Relaxed structures: GaSb

Films of GaSb with (110) faces were cut to different thicknesses. Each has the bulk's composition, and bare surfaces. The in-plane lattice was held at the bulk's, and all atoms relaxed.

The (110) surface of GaSb (F-43m), 4.3 Å film, relaxed in PBEsol (Quantum ESPRESSO):
4
Lattice="6.1111 0 0 0 4.3212 0 0 0 15.1606" pbc="T T F"
Sb 1.767 0 6.206
Ga 2.817 2.161 7.292
Ga 5.872 0 7.869
Sb 4.822 2.161 8.954

The (110) surface of GaSb (F-43m), 6.5 Å film, relaxed in PBEsol (Quantum ESPRESSO):
6
Lattice="6.1111 0 0 0 4.3212 0 0 0 17.3213" pbc="T T F"
Sb 1.481 0 6.236
Ga 2.808 2.161 6.961
Ga 0.34 0 8.661
Sb 4.83 2.161 8.661
Ga 2.808 2.161 10.36
Sb 1.481 0 11.085

The (110) surface of GaSb (F-43m), 8.6 Å film, relaxed in PBEsol (Quantum ESPRESSO):
8
Lattice="6.1111 0 0 0 4.3212 0 0 0 19.4819" pbc="T T F"
Sb 1.489 0 6.204
Ga 2.747 2.161 7.035
Ga 0.182 0 8.529
Sb 4.748 2.161 8.734
Sb 1.693 0 10.748
Ga 3.237 2.161 10.952
Ga 5.803 0 12.447
Sb 4.545 2.161 13.278

The (110) surface of GaSb (F-43m), 10.8 Å film, relaxed in PBEsol (Quantum ESPRESSO):
10
Lattice="6.1111 0 0 0 4.3212 0 0 0 21.6426" pbc="T T F"
Sb 1.434 0 6.239
Ga 2.717 2.161 7.009
Ga 0.167 0 8.589
Sb 4.737 2.161 8.673
Sb 1.631 0 10.821
Ga 3.174 2.161 10.821
Sb 4.737 2.161 12.97
Ga 0.167 0 13.053
Ga 2.717 2.161 14.634
Sb 1.434 0 15.404
